Relaxed structures: Ag5BiTe6

One point defect at a time was put into Ag5BiTe6: Te vacancy (site 2 of 2); Bi-on-Te antisite (site 2 of 2). The perfect cell has 36 atoms. Its lattice was held, and the atoms relaxed.

Ag5BiTe6 (C2/m), relaxed in PBEsol:
{"group": "C2/m", "cell": {"a": 7.142, "b": 12.396, "c": 7.183, "beta": 109.6}, "sites": [["Ag", "2a", 0, 0, 0], ["Ag", "4g", 0, 0.3459, 0], ["Ag", "4h", 0, 0.1701, 0.5], ["Bi", "2d", 0, 0.5, 0.5], ["Te", "4i", 0.2274, 0, 0.7494], ["Te", "8j", 0.2406, 0.1762, 0.2352]]}

A neutral Te vacancy (site 2 of 2) in Ag5BiTe6 (C2/m), 36-atom cell, relaxed in r2SCAN:
35
Lattice="1.1585 -6.2907 6.8892 1.1585 6.2907 6.8892 -9.8131 0 6.9009" pbc="T T T"
Ag -1.255 -2.069 3.456
Te 0.192 -4.009 5.082
Te -0.279 0.124 5.09
Te 0.136 4.072 5.146
Ag 1.017 -2.037 6.829
Ag -6.152 -1.905 6.912
Ag -2.49 -0.001 6.933
Ag -6.183 1.98 6.9
Ag 1.148 1.984 6.859
Ag -2.439 4.237 6.936
Te -8.46 1.97 8.534
Te -1.195 -6.236 8.57
Te -1.3 -2.254 8.563
Te -1.432 2.273 8.666
Te -4.719 -0.027 8.822
Te -5.083 -3.967 8.864
Bi -0.057 -0.061 10.239
Ag -0.156 -4.135 10.327
Ag -3.719 2.188 10.344
Ag -3.705 -2.095 10.446
Bi -7.382 -0.034 10.399
Te -6.339 -6.183 12.038
Te -5.953 2.093 12.084
Te -2.73 -4.085 12.242
Te -2.525 -0.175 12.202
Te -2.616 4.063 12.26
Ag 2.261 -0.018 13.738
Ag -4.907 0.121 13.8
Ag -1.373 1.969 13.757
Te -7.435 -0.14 15.159
Te -7.364 4.046 15.341
Te -4.106 -2.069 15.362
Ag -6.266 -2.089 17.204
Bi -2.604 -0.002 17.212
Ag -6.279 2.107 17.181

A neutral Te vacancy (site 2 of 2) in Ag5BiTe6 (C2/m), 36-atom cell, relaxed in PBEsol:
35
Lattice="1.1499 -6.1982 6.7688 1.1499 6.1982 6.7688 -9.5625 0 6.7505" pbc="T T T"
Ag -1.238 -2.061 3.394
Te 0.155 -3.968 5.06
Te -0.24 0.075 5.051
Te 0.07 3.988 5.122
Ag 1.093 -2.01 6.72
Ag -6.028 1.919 6.742
Ag -6.001 -1.834 6.774
Ag -2.417 -0.002 6.801
Te -1.121 -6.15 8.424
Te -1.248 -2.244 8.374
Te -8.267 1.977 8.401
Te -1.315 2.223 8.403
Te -4.953 -3.869 8.601
Te -4.584 -0.023 8.588
Bi -0.014 -0.043 10.052
Ag -3.628 2.164 10.127
Ag -7.193 4.11 10.12
Ag -0.105 -4.091 10.157
Ag -3.581 -2.069 10.213
Bi -7.151 -0.079 10.257
Te -2.525 -0.07 11.884
Te -5.889 2.174 11.925
Te -2.589 -4.015 11.981
Te -2.463 4.007 11.979
Ag -1.238 -1.963 13.524
Ag 2.245 -0.019 13.509
Ag -8.398 1.925 13.53
Ag -1.329 1.923 13.533
Ag -4.729 0.143 13.552
Te -7.108 -0.187 14.944
Te -3.835 -2.116 15.01
Te -7.237 4.014 15.113
Bi -2.512 -0.009 16.88
Ag -6.103 2.083 16.867
Te -5.057 0.081 18.588

A neutral Bi-on-Te antisite (site 2 of 2) in Ag5BiTe6 (C2/m), 36-atom cell, relaxed in r2SCAN:
36
Lattice="1.1585 -6.2907 6.8892 1.1585 6.2907 6.8892 -9.8131 0 6.9009" pbc="T T T"
Te -0.229 0.11 5.079
Te 0.052 3.984 5.05
Te 0.413 -4.052 5.203
Te -3.46 -2.19 5.166
Ag 1.141 2.045 6.798
Ag -6.128 -2.038 6.945
Ag -2.501 0.012 6.893
Ag -6.101 1.83 6.918
Ag 1.041 -1.958 6.99
Te -1.272 -6.06 8.43
Te -1.253 -2.129 8.605
Te -1.487 2.224 8.625
Te -4.811 -0.058 8.671
Te -5.064 -3.897 8.838
Ag -0.156 -4.174 10.274
Bi -0.085 0.048 10.318
Ag -7.409 4.124 10.307
Ag -0.066 4.171 10.321
Bi -7.402 -0.055 10.367
Ag -3.76 2.135 10.355
Ag -3.713 -2.064 10.472
Te -6.252 6.001 12.081
Te -2.599 -0.113 12.164
Te -5.931 2.008 12.183
Te -2.648 -4.078 12.273
Bi -6.412 -2.451 12.275
Ag -8.654 -6.24 13.733
Ag -1.267 -1.993 13.801
Ag -4.96 -0.022 13.817
Ag -1.467 2.072 13.764
Te -7.456 0.115 15.322
Te -7.236 -4.116 15.376
Te -7.742 4.242 15.377
Te -3.987 -2.057 15.452
Ag -6.253 2.029 17.111
Bi -2.591 0.016 17.202

A neutral Bi-on-Te antisite (site 2 of 2) in Ag5BiTe6 (C2/m), 36-atom cell, relaxed in PBEsol:
36
Lattice="1.1499 -6.1982 6.7688 1.1499 6.1982 6.7688 -9.5625 0 6.7505" pbc="T T T"
Te 0.16 -3.966 5.086
Te -0.228 0.013 5.069
Te 0.003 3.971 5.112
Te -3.646 2.147 5.22
Ag -5.982 -1.865 6.754
Ag 1.08 -1.93 6.815
Ag -2.421 -0.011 6.805
Ag -5.954 1.753 6.794
Ag 1.137 1.942 6.763
Te -1.089 -6.135 8.391
Te -1.271 -2.205 8.399
Te -1.293 2.212 8.381
Te -4.938 -3.935 8.476
Te -4.615 -0.033 8.558
Ag -0.069 -4.119 10.139
Bi -0.063 0.014 10.14
Ag -7.214 4.069 10.09
Ag -0.07 4.125 10.131
Ag -3.568 -2.113 10.207
Bi -7.21 -0.023 10.182
Ag -3.642 2.129 10.158
Te -2.589 0.01 11.883
Te -5.97 2.179 11.94
Te -2.408 4.001 11.941
Bi -5.956 -2.238 12.067
Ag -1.264 -1.935 13.508
Ag 2.279 0.011 13.463
Ag -1.276 1.946 13.519
Ag -4.797 0.079 13.578
Te -7.174 -4.046 15.045
Te -3.73 -2.163 15.076
Te -7.13 -0.02 15.126
Te -7.292 4.087 15.067
Bi -2.475 -0.006 16.864
Ag -6.074 2.112 16.852
Te -5.037 -0.054 18.531
